Tetragonal LaW2Al4 from first principles

This crystal was modelled from LaNb2Al4 (I4/mmm) by replacing Nb by W.

Structure relaxed by r2SCAN in our DFT code. Relaxed separately: the hybrid HSE06 (our DFT code) and PBEsol (our DFT code).

Computing times, on virtual CPUs of a shared AMD EPYC server
Method | k-points | One run
r2SCAN (our DFT code) | 9×9×9 | 51 s on 1 CPU
PBEsol (our DFT code) | 9×9×9 | 32 s on 1 CPU
OFR2 (VASP) | 9×9×9 | not given
TPSS (VASP) | 9×9×9 | not given
HSE06 (our DFT code) | 7×7×7 | 29 s on 4 CPUs
HISS+SOC (our DFT code) | 7×7×7 | 1.9 min on 12 CPUs
One run is the wall time to compute the 7-atom cell from scratch, at fixed geometry with those k-points, plus any analysis of its bands, orbitals and charges, which differs between methods.

The resistivity is only the part that phonons cause in a perfect, ordered crystal, by the Boltzmann equation with harmonic phonons and no thermal expansion. In tests, half of 74 compounds measured 1.1 to 2 times r2SCAN's value, or 1.2 to 2.1 times PBEsol's, in part from their defects. A quarter measured more, carbides often several times as much, and a few about a third less than was computed. Spin-orbit coupling is left out, and can matter with W: in tests with Ta, W, Re, Ir and Pt, leaving it out put the resistivity 4 to 36% low. The mean over directions is the inverse of the mean conductivity, and is near a polycrystal's value. HSE06 tends to make a metal's bands too wide and its moments too large, so a GGA is often nearer to measurement.

The crystal is tetragonal (I4/mmm). Its primitive cell in POSCAR format:
LaW2Al4
1.0
-3.4197 3.4197 2.69
3.4197 -3.4197 2.69
3.4197 3.4197 -2.69
Al W La
4 2 1
Direct
0.3066 0.3066 0.6131
0.6934 0.6934 0.3869
0.3066 0.6934 0
0.6934 0.3066 0
0.75 0.25 0.5
0.25 0.75 0.5
0 0 0

Property | r2SCAN | HSE06 | PBEsol
Formation energy (eV/atom) | −0.235 | −0.245 | −0.208
Volume per atom (Å³) | 17.98 | 17.88 | 17.70
Resistivity from phonons at 300 K (mean over directions), in μΩ cm | 31.2 | n/a | 29.7
Bulk modulus (GPa) | n/a | 144 | 141

It has no band gap in r2SCAN. It has none in HSE06 or HISS+SOC either.

At 0 K, r2SCAN finds no imaginary vibration in a supercell of 56 atoms.